Relaxed structures: Ta2RuCo

Hydrostatic pressure was applied to Ta2RuCo. The atoms and the lattice relaxed at each pressure.

Ta2RuCo (P4/mmm), spin-polarized, unstable to distortion according to a learned potential, relaxed in PBEsol (VASP):
{"group": "P4/mmm", "cell": {"a": 3.067, "c": 6.263}, "sites": [["Co", "1c", 0.5, 0.5, 0], ["Ru", "1d", 0.5, 0.5, 0.5], ["Ta", "2g", 0, 0, 0.2374]]}

Ta2RuCo (P4/mmm), at 4 GPa, spin-polarized, relaxed in PBEsol (VASP):
{"group": "P4/mmm", "cell": {"a": 3.052, "c": 6.229}, "sites": [["Co", "1c", 0.5, 0.5, 0], ["Ru", "1d", 0.5, 0.5, 0.5], ["Ta", "2g", 0, 0, 0.2372]]}

Ta2RuCo (P4/mmm), at 8 GPa, spin-polarized, relaxed in PBEsol (VASP):
{"group": "P4/mmm", "cell": {"a": 3.038, "c": 6.198}, "sites": [["Co", "1c", 0.5, 0.5, 0], ["Ru", "1d", 0.5, 0.5, 0.5], ["Ta", "2g", 0, 0, 0.237]]}

Ta2RuCo (P4/mmm), at 12 GPa, spin-polarized, relaxed in PBEsol (VASP):
{"group": "P4/mmm", "cell": {"a": 3.024, "c": 6.17}, "sites": [["Co", "1c", 0.5, 0.5, 0], ["Ru", "1d", 0.5, 0.5, 0.5], ["Ta", "2g", 0, 0, 0.2368]]}
